Relaxed structures: Rb3Bi

One point defect at a time was put into Rb3Bi: Rb vacancy (11-fold site); Bi vacancy. The perfect cell has 24 atoms. Its lattice was held, and the atoms relaxed.

A neutral Rb vacancy (11-fold site) in Rb3Bi (P63/mmc), 24-atom cell, relaxed in PBE (GPAW):
{"group": "P31m", "cell": {"a": 11.323, "c": 11.585}, "sites": [["Bi", "1a", 0, 0, 0.7303], ["Bi", "2b", "1/3", "2/3", 0.755], ["Bi", "3c", 0, 0.3524, 0.2592], ["Rb", "1a", 0, 0, 0.3908], ["Rb", "2b", "1/3", "2/3", 0.0814], ["Rb", "2b", "1/3", "2/3", 0.4203], ["Rb", "3c", 0, 0.2932, 0.9366], ["Rb", "3c", 0, 0.3279, 0.5861], ["Rb", "3c", 0, 0.6576, 0.7463], ["Rb", "3c", 0, 0.6842, 0.2335]]}

A neutral Bi vacancy in Rb3Bi (P63/mmc), 24-atom cell, relaxed in PBE (GPAW):
{"group": "P-62m", "cell": {"a": 11.323, "c": 11.585}, "sites": [["Bi", "2c", "1/3", "2/3", 0], ["Bi", "3g", 0, 0.6636, 0.5], ["Rb", "2e", 0, 0, 0.3272], ["Rb", "3f", 0, 0.3088, 0], ["Rb", "3g", 0, 0.3286, 0.5], ["Rb", "4h", "1/3", "2/3", 0.335], ["Rb", "6i", 0, 0.6294, 0.1767]]}
